TiZr4O10 (I4/mmm)

TiZr4O10 was derived from HfZr4O10 (I4/mmm; itself made from ZrO2 by substitution) by replacing Hf by Ti.

Structure relaxed by PBEsol in the program VASP. Also run on that structure: r2SCAN+rVV10 (VASP). Relaxed separately: the machine-learned potential MACE-MPA-0.

Computing times, on virtual CPUs of a shared server
Method | k-points | One run
PBEsol (VASP) | 7×7×7 | 5 min on 1 CPU
r2SCAN+rVV10 (VASP) | 7×7×7 | 11 min on 2 CPUs
MACE-MPA-0 | n/a | under 1 s on 1 CPU
One run is the wall time to compute the 15-atom cell from scratch, at fixed geometry with those k-points, plus any analysis of its bands, orbitals and charges, which differs between methods.

A machine-learned potential finds that this structure, once disturbed, distorts and gains at least 78 meV per atom.

Property | Method and value
Band gap (eV) | PBEsol gives 1.46, r2SCAN+rVV10 gives 1.78
Formation energy (eV/atom) | PBEsol gives −3.377, MACE-MPA-0 gives −3.324
Volume per atom (Å³) | PBEsol gives 10.52, MACE-MPA-0 gives 11.06
Harmonic-mean hole mass (m_e) | PBEsol gives 0.66

In PBEsol the gap is indirect; the valence edge is mainly O p; the conduction edge is mainly Ti d.

At 0 K, MACE-MPA-0 finds it unstable, with imaginary vibration at the zone centre (down to 186i cm⁻¹).

data_TiZr4O10
_symmetry_space_group_name_H-M 'I4/mmm'
_symmetry_Int_Tables_number 139
_cell_length_a 3.547
_cell_length_b 3.547
_cell_length_c 25.09
_cell_angle_alpha 90
_cell_angle_beta 90
_cell_angle_gamma 90
loop_
_atom_site_label
_atom_site_fract_x
_atom_site_fract_y
_atom_site_fract_z
O1 0 0.5 0.1486
O2 0 0.5 0.0472
O3 0 0.5 0.25
Zr1 0 0 0.3007
Zr2 0 0 0.0978
Ti1 0 0 0.5

Zr has 8 O at 2.18 Å; Ti has 8 O at 2.13 Å.